Relaxed structures: PdSb

In PdSb, one Sb atom in 16 was replaced by Sn or Pb. All runs used one cell of 32 atoms, in which the atoms and the lattice relaxed.

Sn substituting for Sb in PdSb (P63/mmc), 1 in 16, relaxed in LDA (VASP):
{"group": "P-6m2", "cell": {"a": 8.121, "c": 11.049}, "sites": [["Pd", "2h", "1/3", "2/3", 0.1248], ["Pd", "2h", "1/3", "2/3", 0.3746], ["Pd", "6n", 0.3329, 0.1664, 0.3749], ["Pd", "6n", 0.3342, 0.1671, 0.1248], ["Sb", "1b", 0, 0, 0.5], ["Sb", "2i", "2/3", "1/3", 0.2515], ["Sb", "3j", 0.5, 0.0001, 0], ["Sb", "3k", 0.0006, 0.5003, 0.5], ["Sb", "6n", 0.1662, 0.3325, 0.2489], ["Sn", "1a", 0, 0, 0]]}

Pb substituting for Sb in PdSb (P63/mmc), 1 in 16, relaxed in LDA (VASP):
{"group": "P-6m2", "cell": {"a": 8.14, "c": 11.06}, "sites": [["Pb", "1a", 0, 0, 0], ["Pd", "2h", "1/3", "2/3", 0.1238], ["Pd", "2h", "1/3", "2/3", 0.3733], ["Pd", "6n", 0.3291, 0.1646, 0.3759], ["Pd", "6n", 0.3452, 0.1726, 0.1269], ["Sb", "1b", 0, 0, 0.5], ["Sb", "2i", "2/3", "1/3", 0.2588], ["Sb", "3j", 0.5005, 0.001, 0], ["Sb", "3k", 0.0027, 0.5013, 0.5], ["Sb", "6n", 0.1663, 0.3326, 0.2479]]}
